Relaxed structures from a DFT study of As on O's site in Sc2O3 (Ia-3)

They can include metastable forms and reference structures, such as a clean host or a free molecule. Learned potentials proposed many of the starting structures, and made any amorphous part.

A periodic cell (AsO47Sc32, net moment 1 μB), relaxed in HSE06:
80
Lattice="0 0 -9.8336 0 9.8336 0 9.8336 0 0" pbc="T T T"
Sc 7.316 2.079 -9.796
Sc 2.482 2.83 -9.797
Sc 9.829 4.989 -9.775
Sc 9.822 9.792 -9.806
O 3.551 1.29 -8.917
O 6.287 3.615 -8.868
O 1.388 6.23 -8.895
O 8.445 8.52 -8.914
O 8.892 1.39 -8.559
O 0.915 3.532 -8.556
O 3.99 8.414 -8.583
O 6.191 0.914 -8.474
O 5.863 6.28 -8.544
O 1.297 8.856 -8.457
O 3.637 3.975 -8.444
O 8.537 5.865 -8.409
Sc 4.947 2.453 -7.753
Sc 0.001 7.352 -7.733
Sc 7.04 4.891 -7.354
Sc 2.136 4.959 -7.404
Sc 2.847 9.8 -7.422
Sc 7.676 9.8 -7.413
Sc 0.022 2.424 -7.025
Sc 4.92 7.355 -7.04
O 1.342 0.908 -6.442
O 4.088 1.316 -6.284
O 8.577 3.941 -6.253
O 3.649 5.857 -6.305
O 8.821 8.357 -6.268
O 6.188 8.857 -6.315
O 5.879 3.503 -6.194
O 0.949 6.321 -6.193
O 8.369 1.212 -5.97
O 1.499 3.684 -5.99
O 6.321 6.185 -5.871
O 3.528 8.519 -5.877
Sc 2.672 2.241 -5.142
Sc 9.822 9.675 -5.105
Sc 7.408 2.756 -4.898
Sc 0.058 4.87 -4.888
Sc 4.965 4.927 -4.904
Sc 2.481 7.015 -4.918
Sc 7.36 7.689 -4.916
Sc 4.919 9.792 -4.919
O 6.301 1.267 -3.975
O 3.601 3.652 -4.013
O 8.468 6.183 -3.988
O 1.394 8.57 -3.995
As 0.606 1.886 -3.82
O 3.594 0.956 -3.59
O 3.984 6.299 -3.622
O 5.859 8.424 -3.626
O 8.54 8.852 -3.579
O 8.851 3.557 -3.512
O 6.225 3.961 -3.522
O 1.307 5.861 -3.523
Sc 4.92 2.448 -2.826
Sc 9.83 7.378 -2.824
Sc 2.801 4.884 -2.463
Sc 7.057 9.83 -2.473
Sc 2.115 0.006 -2.445
Sc 7.716 4.936 -2.444
Sc 4.913 7.365 -2.112
Sc 9.763 2.548 -1.649
O 6.192 5.861 -1.392
O 3.616 8.897 -1.42
O 8.486 0.921 -1.291
O 5.836 1.378 -1.307
O 3.974 3.52 -1.303
O 1.301 4.066 -1.271
O 8.88 6.34 -1.286
O 0.946 8.45 -1.309
O 6.303 8.537 -0.953
O 1.387 1.288 -0.863
O 3.525 6.199 -0.946
O 8.345 3.717 -0.805
Sc 4.921 4.917 -0.009
Sc 7.359 7.023 -0.002
Sc 2.457 7.721 -0.025
Sc 4.91 9.825 -0.038

A periodic cell (AsO47Sc32, charge -1), relaxed in HSE06:
80
Lattice="0 0 -9.8336 0 9.8336 0 9.8336 0 0" pbc="T T T"
Sc 7.33 2.091 -9.794
Sc 2.451 2.823 -9.802
Sc 4.907 4.918 -9.832
Sc 9.814 4.98 -9.777
Sc 7.354 7.033 -9.821
Sc 0.001 9.819 -9.822
O 3.549 1.288 -8.922
O 6.282 3.619 -8.86
O 1.38 6.231 -8.907
O 8.454 8.526 -8.922
O 8.89 1.393 -8.557
O 0.904 3.539 -8.55
O 3.996 8.408 -8.585
O 6.193 0.917 -8.476
O 5.862 6.275 -8.529
O 1.305 8.853 -8.472
O 3.629 3.967 -8.443
O 8.531 5.868 -8.4
Sc 4.947 2.451 -7.749
Sc 0.007 7.352 -7.732
Sc 2.125 4.957 -7.405
Sc 2.856 9.792 -7.428
Sc 7.685 9.803 -7.416
Sc 7.044 4.885 -7.337
Sc 0.025 2.418 -7.005
Sc 4.921 7.351 -7.033
O 1.345 0.899 -6.49
O 4.102 1.295 -6.291
O 3.651 5.849 -6.313
O 8.829 8.359 -6.276
O 6.197 8.847 -6.325
O 5.884 3.497 -6.187
O 8.583 3.938 -6.237
O 0.948 6.305 -6.194
O 8.355 1.213 -5.981
O 1.52 3.678 -6.001
O 6.321 6.18 -5.861
O 3.535 8.511 -5.873
Sc 2.669 2.203 -5.13
Sc 0.016 9.69 -5.097
Sc 7.442 2.763 -4.856
Sc 4.956 4.911 -4.904
Sc 2.471 6.994 -4.924
Sc 7.383 7.691 -4.922
Sc 4.942 9.791 -4.918
Sc 0.069 4.793 -4.832
O 6.332 1.269 -3.965
O 3.59 3.638 -4.011
O 8.48 6.216 -3.992
O 1.399 8.513 -4.006
As 0.688 1.801 -3.829
O 3.677 0.926 -3.579
O 3.981 6.292 -3.621
O 5.874 8.415 -3.627
O 8.547 8.861 -3.577
O 8.733 3.671 -3.466
O 6.178 3.978 -3.507
O 1.31 5.839 -3.515
Sc 4.925 2.443 -2.821
Sc 0.003 7.378 -2.832
Sc 2.102 0.029 -2.506
Sc 2.8 4.87 -2.463
Sc 7.07 9.831 -2.473
Sc 7.683 4.988 -2.443
Sc 4.9 7.375 -2.113
Sc 9.728 2.586 -1.742
O 6.159 5.888 -1.363
O 3.623 8.893 -1.416
O 8.484 0.94 -1.299
O 5.843 1.384 -1.3
O 3.965 3.513 -1.295
O 1.287 4.074 -1.275
O 8.868 6.36 -1.277
O 0.946 8.465 -1.322
O 6.308 8.545 -0.951
O 1.367 1.312 -0.869
O 3.51 6.195 -0.947
O 8.329 3.734 -0.796
Sc 2.449 7.73 -0.042
Sc 4.908 9.829 -0.046

A periodic cell (AsO47Sc32, charge +5), relaxed in DD-RSH-CAM:
80
Lattice="0 0 -9.8336 0 9.8336 0 9.8336 0 0" pbc="T T T"
Sc 4.96 0.003 -9.817
Sc 9.805 0.016 -9.783
Sc 7.357 2.104 -9.765
Sc 2.493 7.687 -9.799
O 3.584 1.346 -8.977
O 6.309 3.631 -8.881
O 1.363 6.205 -8.91
O 8.437 8.515 -8.931
O 0.968 3.531 -8.536
O 3.628 3.994 -8.454
O 8.503 5.768 -8.495
O 5.864 6.293 -8.534
O 3.986 8.47 -8.523
O 6.229 0.927 -8.43
O 8.886 1.335 -8.372
O 1.259 8.9 -8.195
Sc 9.71 7.209 -7.874
Sc 4.986 2.516 -7.76
Sc 3.008 0.132 -7.51
Sc 2.154 4.945 -7.428
Sc 7.042 4.877 -7.365
Sc 7.695 9.731 -7.414
Sc 4.959 7.327 -7.085
Sc 0.098 2.515 -7.015
O 1.473 1.063 -6.355
O 4.107 1.392 -6.257
O 3.694 5.841 -6.31
O 8.849 8.347 -6.305
O 6.13 8.882 -6.281
O 5.912 3.519 -6.187
O 8.57 3.902 -6.249
O 0.992 6.552 -6.194
Sc 0.917 8.98 -6.063
O 6.345 6.215 -5.874
O 1.431 3.743 -5.85
O 3.173 8.606 -5.79
O 8.752 1.066 -5.429
Sc 2.706 2.256 -5.114
Sc 5.023 4.913 -4.895
Sc 9.827 4.98 -4.897
Sc 2.645 6.836 -4.945
Sc 7.318 7.722 -4.941
Sc 4.889 9.83 -4.873
Sc 7.365 2.83 -4.847
O 6.239 1.299 -3.96
O 3.59 3.682 -3.993
O 0.962 9.194 -4.028
As 9.417 0.528 -3.905
O 8.462 6.288 -3.936
O 3.444 1.044 -3.581
O 8.975 3.573 -3.59
O 4.051 6.271 -3.606
O 5.817 8.474 -3.607
O 6.274 3.959 -3.524
O 1.326 6.055 -3.515
O 8.418 9.014 -3.471
Sc 4.898 2.511 -2.789
Sc 9.795 7.345 -2.705
Sc 2.821 4.948 -2.431
Sc 7.722 4.951 -2.44
Sc 2.228 0.016 -2.283
Sc 6.862 0.034 -2.349
Sc 4.935 7.35 -2.091
Sc 9.723 2.573 -1.968
O 1.278 4.004 -1.396
O 6.216 5.857 -1.383
O 3.647 8.893 -1.36
O 8.493 0.934 -1.274
O 5.817 1.414 -1.261
O 3.96 3.58 -1.31
O 8.897 6.308 -1.28
O 0.984 8.475 -1.256
O 1.36 1.333 -1.043
O 8.427 3.634 -0.904
O 3.535 6.232 -0.924
O 6.274 8.53 -0.92
Sc 2.486 2.856 -0.027
Sc 0.009 4.897 -0.006
Sc 4.927 4.917 -0.004
Sc 7.328 7 -0.021

A periodic cell (AsO47Sc32, charge +4, net moment 1 μB), relaxed in DD-RSH-CAM:
80
Lattice="0 0 -9.8336 0 9.8336 0 9.8336 0 0" pbc="T T T"
Sc 9.816 0.013 -9.806
Sc 7.356 2.111 -9.782
Sc 0.003 4.915 -9.83
Sc 4.919 4.93 -9.826
Sc 2.489 7.685 -9.784
O 3.566 1.337 -8.98
O 6.306 3.64 -8.886
O 1.367 6.207 -8.884
O 8.441 8.539 -8.916
O 0.956 3.532 -8.534
O 3.615 3.994 -8.45
O 8.508 5.814 -8.48
O 5.847 6.314 -8.527
O 3.993 8.479 -8.546
O 6.223 0.943 -8.445
O 8.888 1.366 -8.432
O 1.27 8.902 -8.198
Sc 4.965 2.518 -7.772
Sc 9.741 7.27 -7.843
Sc 2.965 0.102 -7.517
Sc 7.02 4.919 -7.375
Sc 2.151 4.961 -7.397
Sc 7.702 9.781 -7.406
Sc 4.91 7.36 -7.05
Sc 0.051 2.53 -7.036
O 1.41 1.029 -6.298
O 4.076 1.405 -6.272
O 8.544 3.952 -6.273
O 3.657 5.863 -6.271
O 8.889 8.42 -6.271
O 6.152 8.895 -6.291
O 5.862 3.561 -6.203
O 0.979 6.539 -6.164
O 1.406 3.714 -5.866
O 6.324 6.234 -5.863
O 3.294 8.591 -5.873
Sc 0.974 8.936 -5.835
O 8.432 1.238 -5.632
Sc 2.683 2.247 -5.117
Sc 7.332 7.733 -4.952
Sc 7.298 2.896 -4.875
Sc 4.975 4.943 -4.898
Sc 9.829 4.971 -4.91
Sc 4.886 9.83 -4.902
Sc 2.593 6.887 -4.814
As 9.288 0.644 -4.223
O 6.205 1.322 -3.962
O 3.575 3.665 -3.989
O 8.479 6.305 -3.942
O 1.443 8.489 -3.904
O 3.417 1.016 -3.61
O 8.947 3.568 -3.606
O 4.04 6.268 -3.568
O 5.842 8.476 -3.616
O 8.477 9.069 -3.59
O 6.235 3.994 -3.509
O 1.312 5.844 -3.505
Sc 4.88 2.499 -2.795
Sc 0.064 7.319 -2.755
Sc 6.905 0.052 -2.383
Sc 2.822 4.91 -2.413
Sc 7.725 4.974 -2.439
Sc 2.209 9.724 -2.361
Sc 4.946 7.359 -2.082
Sc 9.711 2.565 -1.986
O 1.272 3.984 -1.369
O 6.221 5.869 -1.369
O 3.653 8.878 -1.367
O 8.501 0.941 -1.308
O 5.828 1.409 -1.28
O 3.96 3.558 -1.292
O 8.905 6.309 -1.283
O 0.969 8.44 -1.202
O 1.35 1.305 -1.117
O 8.428 3.639 -0.913
O 3.532 6.224 -0.914
O 6.298 8.549 -0.938
Sc 4.957 0.008 -0.001
Sc 2.462 2.833 -0.033
Sc 7.348 7.019 -0.012

A periodic cell (AsO47Sc32, charge +3), relaxed in DD-RSH-CAM:
80
Lattice="0 0 -9.8336 0 9.8336 0 9.8336 0 0" pbc="T T T"
Sc 9.82 0.01 -9.789
Sc 7.36 2.109 -9.766
Sc 0.005 4.913 -9.831
Sc 4.922 4.933 -9.823
Sc 2.488 7.692 -9.785
O 3.568 1.331 -8.982
O 6.306 3.647 -8.874
O 1.378 6.206 -8.883
O 8.446 8.54 -8.895
O 4.006 8.468 -8.55
O 0.954 3.535 -8.533
O 8.523 5.824 -8.467
O 5.856 6.314 -8.52
O 6.224 0.944 -8.438
O 8.893 1.374 -8.421
O 3.616 3.99 -8.449
O 1.281 8.904 -8.246
Sc 4.969 2.517 -7.762
Sc 9.772 7.288 -7.817
Sc 2.959 0.083 -7.515
Sc 7.032 4.919 -7.36
Sc 2.146 4.956 -7.392
Sc 7.714 9.798 -7.377
Sc 0.047 2.523 -7.026
Sc 4.92 7.361 -7.042
O 1.446 1.056 -6.366
O 4.084 1.404 -6.271
O 8.552 3.958 -6.264
O 3.669 5.858 -6.279
O 8.892 8.413 -6.262
O 6.159 8.896 -6.286
O 5.879 3.554 -6.192
O 0.98 6.495 -6.164
O 1.409 3.707 -5.857
O 6.333 6.236 -5.853
O 3.316 8.597 -5.867
O 8.424 1.247 -5.681
Sc 0.907 9.059 -5.706
Sc 2.682 2.243 -5.123
Sc 4.99 4.936 -4.893
Sc 9.833 4.982 -4.904
Sc 7.351 7.747 -4.934
Sc 4.881 9.826 -4.902
Sc 7.343 2.868 -4.846
Sc 2.587 6.89 -4.829
As 9.268 0.697 -4.165
O 6.172 1.32 -3.968
O 3.578 3.663 -3.992
O 8.476 6.314 -3.939
O 1.502 8.444 -3.872
O 3.403 1.014 -3.613
O 8.949 3.649 -3.587
O 4.044 6.269 -3.573
O 5.846 8.482 -3.615
O 6.238 3.986 -3.495
O 1.315 5.84 -3.505
O 8.506 9.011 -3.541
Sc 4.882 2.497 -2.795
Sc 0.057 7.337 -2.757
Sc 6.95 0.073 -2.408
Sc 2.817 4.911 -2.416
Sc 7.732 4.984 -2.439
Sc 2.202 9.721 -2.364
Sc 4.953 7.368 -2.084
Sc 9.668 2.535 -2.008
O 1.267 3.977 -1.372
O 6.221 5.879 -1.36
O 3.656 8.885 -1.366
O 5.836 1.417 -1.282
O 3.957 3.559 -1.29
O 8.908 6.313 -1.276
O 8.491 0.93 -1.233
O 0.968 8.44 -1.202
O 1.341 1.305 -1.126
O 8.417 3.637 -0.911
O 3.535 6.226 -0.915
O 6.312 8.557 -0.944
Sc 4.97 0.011 -0.008
Sc 2.454 2.829 -0.037
Sc 7.359 7.03 -0.001

A periodic cell (AsO47Sc32, charge +2, net moment 1 μB), relaxed in DD-RSH-CAM:
80
Lattice="0 0 -9.8336 0 9.8336 0 9.8336 0 0" pbc="T T T"
Sc 9.816 0.012 -9.793
Sc 7.368 2.112 -9.781
Sc 0.005 4.904 -9.83
Sc 4.928 4.936 -9.824
Sc 2.49 7.703 -9.789
O 3.57 1.334 -8.964
O 6.309 3.653 -8.876
O 1.381 6.208 -8.887
O 8.453 8.539 -8.901
O 8.912 1.387 -8.492
O 0.955 3.545 -8.534
O 8.523 5.83 -8.477
O 5.858 6.324 -8.521
O 4.006 8.476 -8.55
O 6.223 0.953 -8.448
O 3.623 3.998 -8.447
O 1.28 8.901 -8.256
Sc 4.97 2.517 -7.755
Sc 9.773 7.292 -7.819
Sc 2.945 0.078 -7.499
Sc 7.714 0.008 -7.368
Sc 2.141 4.949 -7.39
Sc 7.034 4.933 -7.354
Sc 0.003 2.511 -7.018
Sc 4.928 7.376 -7.032
O 1.429 1.041 -6.356
O 4.06 1.415 -6.262
O 8.559 4.027 -6.268
O 3.672 5.859 -6.283
O 8.864 8.392 -6.262
O 6.167 8.905 -6.279
O 5.881 3.564 -6.199
O 0.981 6.49 -6.169
O 8.39 1.377 -5.911
O 1.409 3.699 -5.865
O 3.351 8.592 -5.869
O 6.328 6.247 -5.842
Sc 0.828 9.089 -5.666
Sc 2.641 2.228 -5.096
Sc 7.37 2.834 -4.869
Sc 4.994 4.928 -4.894
Sc 0.002 4.973 -4.901
Sc 7.367 7.741 -4.904
Sc 4.882 9.832 -4.904
Sc 2.584 6.898 -4.84
As 9.22 0.66 -4.081
O 6.148 1.323 -3.985
O 3.573 3.659 -3.993
O 8.476 6.269 -3.948
O 1.51 8.437 -3.884
O 3.419 1.007 -3.598
O 8.96 3.62 -3.593
O 4.05 6.273 -3.578
O 5.854 8.488 -3.616
O 6.24 3.979 -3.5
O 1.332 5.829 -3.513
O 8.553 8.857 -3.35
Sc 4.884 2.491 -2.805
Sc 0.055 7.327 -2.737
Sc 6.973 0.077 -2.424
Sc 2.825 4.912 -2.422
Sc 7.737 4.96 -2.448
Sc 2.166 9.743 -2.378
Sc 4.951 7.38 -2.085
Sc 9.699 2.513 -2.006
O 1.279 3.978 -1.372
O 6.223 5.881 -1.367
O 3.646 8.897 -1.374
O 5.84 1.418 -1.291
O 3.965 3.56 -1.288
O 8.909 6.293 -1.274
O 8.496 0.935 -1.241
O 0.979 8.434 -1.2
O 1.359 1.305 -1.064
O 8.423 3.634 -0.918
O 3.541 6.232 -0.917
O 6.302 8.56 -0.939
Sc 4.963 0.02 -0.016
Sc 2.454 2.833 -0.023
Sc 7.365 7.036 -0.009

A periodic cell (AsO47Sc32, charge +1), relaxed in DD-RSH-CAM:
80
Lattice="0 0 -9.8336 0 9.8336 0 9.8336 0 0" pbc="T T T"
Sc 7.304 2.067 -9.788
Sc 2.505 2.827 -9.785
Sc 0.003 4.983 -9.765
Sc 7.357 7.016 -9.824
Sc 2.457 7.706 -9.83
Sc 9.809 9.759 -9.78
O 3.55 1.289 -8.893
O 6.285 3.605 -8.862
O 1.379 6.228 -8.88
O 8.441 8.503 -8.892
O 8.892 1.374 -8.555
O 0.922 3.519 -8.558
O 3.973 8.421 -8.56
O 6.188 0.911 -8.468
O 5.865 6.273 -8.538
O 3.641 3.974 -8.449
O 8.536 5.855 -8.408
O 1.288 8.853 -8.433
Sc 4.939 2.446 -7.746
Sc 9.824 7.35 -7.722
Sc 7.036 4.894 -7.357
Sc 2.157 4.963 -7.41
Sc 2.824 9.805 -7.394
Sc 7.654 9.783 -7.406
Sc 0.018 2.419 -7.028
Sc 4.915 7.358 -7.034
O 1.331 0.91 -6.352
O 4.06 1.337 -6.262
O 3.644 5.87 -6.283
O 6.176 8.852 -6.286
O 5.87 3.509 -6.197
O 8.57 3.927 -6.234
O 0.954 6.33 -6.188
O 8.809 8.354 -6.247
O 8.341 1.202 -5.98
O 1.507 3.702 -6.007
O 6.315 6.184 -5.868
O 3.521 8.524 -5.865
Sc 2.665 2.282 -5.13
Sc 9.754 9.674 -5.08
Sc 7.341 2.727 -4.953
Sc 0.072 4.932 -4.948
Sc 4.966 4.939 -4.896
Sc 2.484 7.035 -4.903
Sc 7.336 7.674 -4.9
Sc 4.89 9.791 -4.909
O 6.257 1.26 -3.968
O 3.624 3.659 -4.001
O 8.467 6.129 -3.964
O 1.363 8.627 -3.965
As 0.431 2.064 -3.866
O 3.493 0.985 -3.587
O 8.987 3.385 -3.552
O 3.979 6.298 -3.608
O 5.84 8.431 -3.61
O 8.512 8.822 -3.564
O 6.288 3.934 -3.531
O 1.305 5.875 -3.53
Sc 4.911 2.446 -2.814
Sc 9.822 7.37 -2.802
Sc 2.799 4.893 -2.45
Sc 7.034 9.818 -2.456
Sc 7.715 4.921 -2.407
Sc 2.127 9.806 -2.381
Sc 4.915 7.356 -2.1
Sc 9.796 2.494 -1.562
O 6.214 5.844 -1.393
O 3.608 8.887 -1.401
O 8.483 0.903 -1.273
O 5.826 1.36 -1.304
O 3.976 3.528 -1.304
O 1.306 4.042 -1.262
O 8.876 6.317 -1.278
O 0.948 8.429 -1.287
O 3.538 6.199 -0.935
O 6.286 8.521 -0.941
O 1.399 1.256 -0.847
O 8.361 3.69 -0.822
Sc 4.927 4.909 -0.003
Sc 4.904 9.817 -0.011

A periodic cell (AsO47Sc32, net moment 1 μB), relaxed in DD-RSH-CAM:
80
Lattice="0 0 -9.8336 0 9.8336 0 9.8336 0 0" pbc="T T T"
Sc 7.316 2.081 -9.794
Sc 2.483 2.828 -9.796
Sc 9.83 4.989 -9.774
Sc 9.822 9.791 -9.804
O 3.558 1.292 -8.914
O 6.281 3.613 -8.866
O 1.382 6.232 -8.891
O 8.45 8.517 -8.911
O 8.889 1.384 -8.557
O 0.919 3.537 -8.554
O 3.987 8.42 -8.579
O 6.194 0.917 -8.479
O 5.866 6.277 -8.542
O 1.3 8.851 -8.462
O 3.635 3.972 -8.449
O 8.534 5.868 -8.415
Sc 4.948 2.452 -7.75
Sc 0 7.352 -7.731
Sc 7.041 4.892 -7.355
Sc 2.138 4.958 -7.405
Sc 2.844 9.8 -7.422
Sc 7.673 9.799 -7.414
Sc 0.022 2.423 -7.028
Sc 4.921 7.355 -7.041
O 1.343 0.908 -6.441
O 4.081 1.316 -6.285
O 8.575 3.938 -6.251
O 3.647 5.859 -6.302
O 8.82 8.363 -6.27
O 6.191 8.854 -6.311
O 5.881 3.508 -6.197
O 0.953 6.316 -6.197
O 8.371 1.213 -5.977
O 1.499 3.683 -5.996
O 6.316 6.187 -5.874
O 3.534 8.518 -5.88
Sc 2.671 2.244 -5.139
Sc 9.816 9.675 -5.103
Sc 7.409 2.754 -4.899
Sc 0.057 4.871 -4.891
Sc 4.965 4.927 -4.905
Sc 2.482 7.016 -4.919
Sc 7.36 7.686 -4.917
Sc 4.921 9.795 -4.921
O 6.297 1.27 -3.972
O 3.61 3.649 -4.014
O 8.472 6.186 -3.985
O 1.388 8.566 -3.994
As 0.598 1.893 -3.82
O 3.595 0.957 -3.594
O 3.982 6.294 -3.62
O 5.861 8.43 -3.625
O 8.535 8.845 -3.584
O 8.846 3.568 -3.511
O 6.228 3.96 -3.527
O 1.31 5.863 -3.53
Sc 4.921 2.449 -2.823
Sc 9.831 7.377 -2.822
Sc 2.798 4.882 -2.464
Sc 7.06 9.831 -2.474
Sc 2.119 0.002 -2.443
Sc 7.713 4.938 -2.443
Sc 4.914 7.365 -2.115
Sc 9.764 2.548 -1.644
O 6.195 5.865 -1.386
O 3.614 8.892 -1.413
O 8.483 0.926 -1.282
O 5.838 1.373 -1.308
O 3.971 3.525 -1.305
O 1.302 4.062 -1.262
O 8.878 6.334 -1.287
O 0.951 8.453 -1.31
O 6.298 8.534 -0.956
O 1.382 1.288 -0.859
O 3.53 6.201 -0.95
O 8.351 3.714 -0.807
Sc 4.921 4.917 -0.009
Sc 7.359 7.025 -0.002
Sc 2.458 7.716 -0.023
Sc 4.911 9.824 -0.037

A periodic cell (AsO47Sc32, charge -1), relaxed in DD-RSH-CAM:
80
Lattice="0 0 -9.8336 0 9.8336 0 9.8336 0 0" pbc="T T T"
Sc 7.328 2.09 -9.793
Sc 2.453 2.823 -9.801
Sc 9.816 4.98 -9.775
Sc 7.354 7.034 -9.822
Sc -0.001 9.819 -9.82
O 3.557 1.292 -8.919
O 6.276 3.617 -8.86
O 1.375 6.232 -8.904
O 8.458 8.522 -8.918
O 8.886 1.385 -8.556
O 3.992 8.415 -8.582
O 6.196 0.921 -8.479
O 0.909 3.545 -8.547
O 3.627 3.968 -8.451
O 5.864 6.27 -8.527
O 1.307 8.847 -8.479
O 8.528 5.869 -8.407
Sc 4.947 2.452 -7.749
Sc 0.006 7.349 -7.734
Sc 2.126 4.953 -7.402
Sc 2.853 9.794 -7.43
Sc 7.685 9.804 -7.416
Sc 7.043 4.886 -7.336
Sc 0.029 2.414 -7.009
Sc 4.922 7.352 -7.033
O 1.343 0.897 -6.494
O 4.094 1.299 -6.291
O 3.649 5.855 -6.309
O 8.829 8.36 -6.28
O 6.2 8.846 -6.319
O 5.888 3.506 -6.193
O 8.584 3.932 -6.233
O 0.955 6.302 -6.201
O 8.36 1.211 -5.988
O 1.521 3.674 -6.004
O 6.316 6.184 -5.863
O 3.542 8.51 -5.876
Sc 2.675 2.212 -5.132
Sc 0.006 9.677 -5.102
Sc 7.449 2.763 -4.854
Sc 4.957 4.91 -4.904
Sc 2.472 6.994 -4.925
Sc 7.379 7.692 -4.922
Sc 4.943 9.794 -4.919
Sc 0.063 4.803 -4.835
O 6.331 1.273 -3.961
O 3.601 3.634 -4.012
O 8.481 6.226 -3.987
O 1.391 8.506 -4.006
As 0.68 1.801 -3.823
O 3.679 0.926 -3.582
O 3.979 6.287 -3.618
O 5.874 8.424 -3.625
O 8.54 8.856 -3.583
O 8.734 3.689 -3.472
O 6.18 3.976 -3.511
O 1.312 5.837 -3.521
Sc 4.926 2.443 -2.821
Sc 0.001 7.377 -2.832
Sc 2.109 0.017 -2.5
Sc 7.069 0 -2.472
Sc 2.799 4.87 -2.464
Sc 7.682 4.987 -2.445
Sc 4.902 7.374 -2.114
Sc 9.73 2.588 -1.732
O 6.164 5.891 -1.358
O 3.623 8.889 -1.408
O 8.48 0.944 -1.289
O 5.843 1.378 -1.303
O 3.961 3.521 -1.301
O 1.289 4.07 -1.265
O 8.864 6.353 -1.279
O 0.949 8.469 -1.326
O 6.301 8.543 -0.953
O 1.357 1.315 -0.859
O 3.517 6.199 -0.949
O 8.339 3.726 -0.795
Sc 4.906 4.919 0.001
Sc 2.448 7.728 -0.04
Sc 4.91 9.83 -0.043
